Crystal record: SrIn2Ag (P4/mmm)

This crystal was built from SrMg2Ag (P4/mmm; itself made from MgAg by substitution) by replacing Mg by In.

Method
PBEsol: plane-wave DFT, gave the structure
PET-OMat-S: machine-learned potential, relaxed for itself
r2SCAN: meta-GGA DFT, at the PBEsol geometry

Computing times, on virtual CPUs of a shared Intel Xeon (Granite Rapids) server
Method | k-points | One run
PBEsol | 11×11×5 | 16 s on 1 CPU
r2SCAN | 11×11×5 | 19 s on 1 CPU
PET-OMat-S | n/a | under 1 s on 1 CPU
One run is the wall time to compute the 4-atom cell from scratch, at fixed geometry with those k-points, plus any analysis of its bands, orbitals and charges, which differs between methods.

A machine-learned potential finds that this structure, once disturbed, distorts and gains at least 10 meV per atom. The density of states is a broadened average over interpolated bands, and can be 20% or more from the value at the Fermi level itself. The Fermi velocity is from interpolated bands, which at times puts it 10 to 20% too low.

Structure
The crystal is tetragonal (P4/mmm). Its primitive cell in extended XYZ format, in Å:
4
Lattice="3.5298 0 0 0 0 -3.5298 0 7.9169 0" pbc="T T T"
In 1.765 1.594 -1.765
In 1.765 6.322 -1.765
Sr 0 3.958 0
Ag 0 0 0

Properties
Property | PBEsol | PET-OMat-S | r2SCAN
Formation energy (eV/atom) | −0.266 | −0.248 | n/a
Volume per atom (Å³) | 24.66 | 26.50 | n/a
Bulk modulus (GPa) | 47 | 38 | n/a
Density of states at E_F (states/eV per atom) | 0.36 | n/a | 0.33
Shear modulus (GPa) | 20 | 17 | n/a
Debye temperature from elasticity (K) | 191 | 177 | n/a
Highest phonon at Γ (cm⁻¹) | 136 | 126 | n/a
Mean Fermi velocity (10⁵ m/s) | 7.0 | n/a | 7.6

It has no band gap in PBEsol.

Stability
At 0 K, PBEsol finds no imaginary vibration at the zone centre, though PET-OMat-S finds a vibration that is very soft or unstable.